Relaxed structures: Co2GaGe2

In Co2GaGe2, every Ga atom was replaced by Zn, In or Sn. Each began in the structure of Co2GaGe2, and the atoms and the lattice relaxed within its symmetry.

Co2GaGe2 (P-3m1), relaxed in vdW-DF-cx (VASP):
{"group": "P-3m1", "cell": {"a": 4.048, "c": 4.732}, "sites": [["Co", "2d", "1/3", "2/3", 0.1519], ["Ga", "1a", 0, 0, 0], ["Ge", "2d", "1/3", "2/3", 0.6515]]}

Co2GaGe2 (P-3m1), relaxed in SCAN (VASP):
{"group": "P-3m1", "cell": {"a": 4.036, "c": 4.701}, "sites": [["Co", "2d", "1/3", "2/3", 0.1534], ["Ga", "1a", 0, 0, 0], ["Ge", "2d", "1/3", "2/3", 0.6527]]}

Co2GaGe2 (P-3m1), relaxed in TM (VASP):
{"group": "P-3m1", "cell": {"a": 4.023, "c": 4.725}, "sites": [["Co", "2d", "1/3", "2/3", 0.1517], ["Ga", "1a", 0, 0, 0], ["Ge", "2d", "1/3", "2/3", 0.6499]]}

Co2GaGe2 (P-3m1), relaxed in HSEsol (our DFT code):
{"group": "P-3m1", "cell": {"a": 4.006, "c": 4.641}, "sites": [["Co", "2d", "1/3", "2/3", 0.1522], ["Ga", "1a", 0, 0, 0], ["Ge", "2d", "1/3", "2/3", 0.6525]]}

Co2GaGe2 (P-3m1), relaxed in HSE06 (our DFT code):
{"group": "P-3m1", "cell": {"a": 4.056, "c": 4.665}, "sites": [["Co", "2d", "1/3", "2/3", 0.1511], ["Ga", "1a", 0, 0, 0], ["Ge", "2d", "1/3", "2/3", 0.6521]]}

Co2GaGe2 (P-3m1), relaxed in vdW-DF-C09 (SIESTA):
{"group": "P-3m1", "cell": {"a": 4.08, "c": 4.746}, "sites": [["Co", "2d", "1/3", "2/3", 0.1501], ["Ga", "1a", 0, 0, 0], ["Ge", "2d", "1/3", "2/3", 0.6505]]}

Co2ZnGe2 (P-3m1), relaxed in PBEsol (our DFT code):
{"group": "P-3m1", "cell": {"a": 4.001, "c": 4.728}, "sites": [["Co", "2d", "1/3", "2/3", 0.163], ["Ge", "2d", "1/3", "2/3", 0.6603], ["Zn", "1a", 0, 0, 0]]}

Co2ZnGe2 (P-3m1), relaxed in vdW-DF-cx (VASP):
{"group": "P-3m1", "cell": {"a": 4.012, "c": 4.74}, "sites": [["Co", "2d", "1/3", "2/3", 0.164], ["Ge", "2d", "1/3", "2/3", 0.6607], ["Zn", "1a", 0, 0, 0]]}

Co2ZnGe2 (P-3m1), relaxed in SCAN (VASP):
{"group": "P-3m1", "cell": {"a": 4.0, "c": 4.71}, "sites": [["Co", "2d", "1/3", "2/3", 0.1656], ["Ge", "2d", "1/3", "2/3", 0.6624], ["Zn", "1a", 0, 0, 0]]}

Co2ZnGe2 (P-3m1), relaxed in TM (VASP):
{"group": "P-3m1", "cell": {"a": 3.988, "c": 4.737}, "sites": [["Co", "2d", "1/3", "2/3", 0.1625], ["Ge", "2d", "1/3", "2/3", 0.6595], ["Zn", "1a", 0, 0, 0]]}

Co2ZnGe2 (P-3m1), relaxed in HSEsol (our DFT code):
{"group": "P-3m1", "cell": {"a": 3.968, "c": 4.673}, "sites": [["Co", "2d", "1/3", "2/3", 0.1669], ["Ge", "2d", "1/3", "2/3", 0.6628], ["Zn", "1a", 0, 0, 0]]}

Co2ZnGe2 (P-3m1), relaxed in HSE06 (our DFT code):
{"group": "P-3m1", "cell": {"a": 4.012, "c": 4.709}, "sites": [["Co", "2d", "1/3", "2/3", 0.1678], ["Ge", "2d", "1/3", "2/3", 0.6631], ["Zn", "1a", 0, 0, 0]]}

Co2ZnGe2 (P-3m1), relaxed in vdW-DF-C09 (SIESTA):
{"group": "P-3m1", "cell": {"a": 4.03, "c": 4.76}, "sites": [["Co", "2d", "1/3", "2/3", 0.161], ["Ge", "2d", "1/3", "2/3", 0.6583], ["Zn", "1a", 0, 0, 0]]}

Co2InGe2 (P-3m1), unstable to distortion according to a learned potential, relaxed in PBEsol (our DFT code):
{"group": "P-3m1", "cell": {"a": 4.306, "c": 4.64}, "sites": [["Co", "2d", "1/3", "2/3", 0.1488], ["Ge", "2d", "1/3", "2/3", 0.6471], ["In", "1a", 0, 0, 0]]}

Co2InGe2 (P-3m1), unstable to distortion according to a learned potential, relaxed in vdW-DF-cx (VASP):
{"group": "P-3m1", "cell": {"a": 4.315, "c": 4.651}, "sites": [["Co", "2d", "1/3", "2/3", 0.1494], ["Ge", "2d", "1/3", "2/3", 0.6474], ["In", "1a", 0, 0, 0]]}

Co2InGe2 (P-3m1), unstable to distortion according to a learned potential, relaxed in SCAN (VASP):
{"group": "P-3m1", "cell": {"a": 4.304, "c": 4.621}, "sites": [["Co", "2d", "1/3", "2/3", 0.1503], ["Ge", "2d", "1/3", "2/3", 0.648], ["In", "1a", 0, 0, 0]]}

Co2InGe2 (P-3m1), unstable to distortion according to a learned potential, relaxed in TM (VASP):
{"group": "P-3m1", "cell": {"a": 4.279, "c": 4.665}, "sites": [["Co", "2d", "1/3", "2/3", 0.1537], ["Ge", "2d", "1/3", "2/3", 0.6514], ["In", "1a", 0, 0, 0]]}

Co2InGe2 (P-3m1), unstable to distortion according to a learned potential, relaxed in HSEsol (our DFT code):
{"group": "P-3m1", "cell": {"a": 4.267, "c": 4.578}, "sites": [["Co", "2d", "1/3", "2/3", 0.15], ["Ge", "2d", "1/3", "2/3", 0.6493], ["In", "1a", 0, 0, 0]]}

Co2InGe2 (P-3m1), unstable to distortion according to a learned potential, relaxed in HSE06 (our DFT code):
{"group": "P-3m1", "cell": {"a": 4.323, "c": 4.604}, "sites": [["Co", "2d", "1/3", "2/3", 0.1482], ["Ge", "2d", "1/3", "2/3", 0.6483], ["In", "1a", 0, 0, 0]]}

Co2InGe2 (P-3m1), unstable to distortion according to a learned potential, relaxed in vdW-DF-C09 (SIESTA):
{"group": "P-3m1", "cell": {"a": 4.349, "c": 4.672}, "sites": [["Co", "2d", "1/3", "2/3", 0.1476], ["Ge", "2d", "1/3", "2/3", 0.6467], ["In", "1a", 0, 0, 0]]}

Co2SnGe2 (P-3m1), unstable to distortion according to a learned potential, relaxed in PBEsol (our DFT code):
{"group": "P-3m1", "cell": {"a": 4.318, "c": 4.65}, "sites": [["Co", "2d", "1/3", "2/3", 0.143], ["Ge", "2d", "1/3", "2/3", 0.6408], ["Sn", "1a", 0, 0, 0]]}

Co2SnGe2 (P-3m1), unstable to distortion according to a learned potential, relaxed in vdW-DF-cx (VASP):
{"group": "P-3m1", "cell": {"a": 4.327, "c": 4.662}, "sites": [["Co", "2d", "1/3", "2/3", 0.1435], ["Ge", "2d", "1/3", "2/3", 0.641], ["Sn", "1a", 0, 0, 0]]}

Co2SnGe2 (P-3m1), unstable to distortion according to a learned potential, relaxed in SCAN (VASP):
{"group": "P-3m1", "cell": {"a": 4.31, "c": 4.634}, "sites": [["Co", "2d", "1/3", "2/3", 0.1459], ["Ge", "2d", "1/3", "2/3", 0.6424], ["Sn", "1a", 0, 0, 0]]}

Co2SnGe2 (P-3m1), unstable to distortion according to a learned potential, relaxed in HSEsol (our DFT code):
{"group": "P-3m1", "cell": {"a": 4.281, "c": 4.571}, "sites": [["Co", "2d", "1/3", "2/3", 0.1429], ["Ge", "2d", "1/3", "2/3", 0.6425], ["Sn", "1a", 0, 0, 0]]}

Co2SnGe2 (P-3m1), unstable to distortion according to a learned potential, relaxed in HSE06 (our DFT code):
{"group": "P-3m1", "cell": {"a": 4.333, "c": 4.599}, "sites": [["Co", "2d", "1/3", "2/3", 0.1414], ["Ge", "2d", "1/3", "2/3", 0.6417], ["Sn", "1a", 0, 0, 0]]}

Co2SnGe2 (P-3m1), unstable to distortion according to a learned potential, relaxed in vdW-DF-C09 (SIESTA):
{"group": "P-3m1", "cell": {"a": 4.37, "c": 4.683}, "sites": [["Co", "2d", "1/3", "2/3", 0.1407], ["Ge", "2d", "1/3", "2/3", 0.6395], ["Sn", "1a", 0, 0, 0]]}

Co2SnGe2 (P-3m1), held on the lattice of Co2GaGe2, relaxed in r2SCAN (our DFT code):
{"group": "P-3m1", "cell": {"a": 4.052, "c": 4.721}, "sites": [["Co", "2d", "1/3", "2/3", 0.1645], ["Ge", "2d", "1/3", "2/3", 0.6473], ["Sn", "1a", 0, 0, 0]]}

Co2SnGe2 (P-3m1), held on the lattice of Co2GaGe2, relaxed in PBEsol (our DFT code):
{"group": "P-3m1", "cell": {"a": 4.043, "c": 4.718}, "sites": [["Co", "2d", "1/3", "2/3", 0.1631], ["Ge", "2d", "1/3", "2/3", 0.6466], ["Sn", "1a", 0, 0, 0]]}

Co2SnGe2 (P-3m1), held on the lattice of Co2GaGe2, relaxed in vdW-DF-cx (VASP):
{"group": "P-3m1", "cell": {"a": 4.048, "c": 4.732}, "sites": [["Co", "2d", "1/3", "2/3", 0.1642], ["Ge", "2d", "1/3", "2/3", 0.6469], ["Sn", "1a", 0, 0, 0]]}

Co2SnGe2 (P-3m1), held on the lattice of Co2GaGe2, relaxed in SCAN (VASP):
{"group": "P-3m1", "cell": {"a": 4.036, "c": 4.701}, "sites": [["Co", "2d", "1/3", "2/3", 0.1648], ["Ge", "2d", "1/3", "2/3", 0.6472], ["Sn", "1a", 0, 0, 0]]}

Co2SnGe2 (P-3m1), held on the lattice of Co2GaGe2, relaxed in TM (VASP):
{"group": "P-3m1", "cell": {"a": 4.022, "c": 4.726}, "sites": [["Co", "2d", "1/3", "2/3", 0.1639], ["Ge", "2d", "1/3", "2/3", 0.6463], ["Sn", "1a", 0, 0, 0]]}

Co2SnGe2 (P-3m1), held on the lattice of Co2GaGe2, relaxed in HSEsol (our DFT code):
{"group": "P-3m1", "cell": {"a": 4.006, "c": 4.641}, "sites": [["Co", "2d", "1/3", "2/3", 0.1629], ["Ge", "2d", "1/3", "2/3", 0.6479], ["Sn", "1a", 0, 0, 0]]}

Co2SnGe2 (P-3m1), held on the lattice of Co2GaGe2, relaxed in HSE06 (our DFT code):
{"group": "P-3m1", "cell": {"a": 4.056, "c": 4.665}, "sites": [["Co", "2d", "1/3", "2/3", 0.1617], ["Ge", "2d", "1/3", "2/3", 0.6478], ["Sn", "1a", 0, 0, 0]]}

Co2SnGe2 (P-3m1), held on the lattice of Co2GaGe2, relaxed in vdW-DF-C09 (SIESTA):
{"group": "P-3m1", "cell": {"a": 4.08, "c": 4.746}, "sites": [["Co", "2d", "1/3", "2/3", 0.1624], ["Ge", "2d", "1/3", "2/3", 0.6464], ["Sn", "1a", 0, 0, 0]]}
